Tetragonal Ta4Mo from first principles

The starting structure is a calculated one from the Alexandria database (agm003195075).

r2SCAN: meta-GGA DFT (our DFT code), gave the structure
HSE06: hybrid DFT (our DFT code), at the r2SCAN geometry
PBEsol: plane-wave DFT (our DFT code), relaxed for itself
PET-OMAD-S: machine-learned potential, relaxed for itself

Computing times, on virtual CPUs of a shared AMD EPYC server
Method | k-points | One run
r2SCAN (our DFT code) | 13×13×13 | 2 min on 1 CPU
r2SCAN (VASP) | 13×13×13 | not given
PBEsol (our DFT code) | 13×13×13 | 60 s on 1 CPU
OFR2 (VASP) | 13×13×13 | not given
r2SCAN+D3(BJ) (our DFT code) | 13×13×13 | 66 s on 1 CPU
HSE06 (our DFT code) | 12×12×12 | 48 s on 16 CPUs
PET-OMAD-S | n/a | under 1 s on 1 CPU
PBEsol+DMFT (w2dynamics) | 12×12×12 | not given
One run is the wall time to compute the 5-atom cell from scratch, at fixed geometry with those k-points, plus any analysis of its bands, orbitals and charges, which differs between methods. DMFT's k-points and times are for primitive cells, which can have fewer atoms, and one run covers its bands and all the iterations of its loop.

HSE06 tends to make a metal's bands too wide and its moments too large, so a GGA is often nearer to measurement. The density of states is a broadened average over interpolated bands, and can be 20% or more from the value at the Fermi level itself. The k-mesh alone can make changes of about 3% in the density of states, so its trend here is hardly resolved.

data_Ta4Mo
_symmetry_space_group_name_H-M 'I4/m'
_symmetry_Int_Tables_number 87
_cell_length_a 7.356
_cell_length_b 7.356
_cell_length_c 3.24
_cell_angle_alpha 90
_cell_angle_beta 90
_cell_angle_gamma 90
loop_
_atom_site_label
_atom_site_fract_x
_atom_site_fract_y
_atom_site_fract_z
Mo1 0 0 0
Ta1 0.2095 0.4081 0

At 0 K, PBEsol finds no imaginary vibration at the zone centre.

Property | Method and value
Formation energy (eV/atom) | r2SCAN gives −0.097, PBEsol gives −0.086, PET-OMAD-S gives −0.099
Volume per atom (Å³) | r2SCAN gives 17.53, PBEsol gives 17.15, PET-OMAD-S gives 17.15
Bulk modulus (GPa) | PBEsol gives 219, PET-OMAD-S gives 190
Density of states at E_F (states/eV per atom) | r2SCAN gives 0.98, HSE06 gives 0.81, PBEsol gives 1.05
Shear modulus (GPa) | PBEsol gives 72, PET-OMAD-S gives 52
Debye temperature from elasticity (K) | PBEsol gives 276, PET-OMAD-S gives 235
Highest phonon at Γ (cm⁻¹) | PBEsol gives 205, PET-OMAD-S gives 212

It has no band gap in r2SCAN, and the states at the Fermi level are mainly Ta d. It has none in HSE06 either. Dynamical mean-field theory (PBEsol+DMFT in w2dynamics; U = 3.2 eV and J = 0.53 eV on Mo d) describes the paramagnet at 600 K. Such results depend on U and J. The paramagnet is a Fermi liquid. It has a mass enhancement of 1.0 and no large unscreened d moment.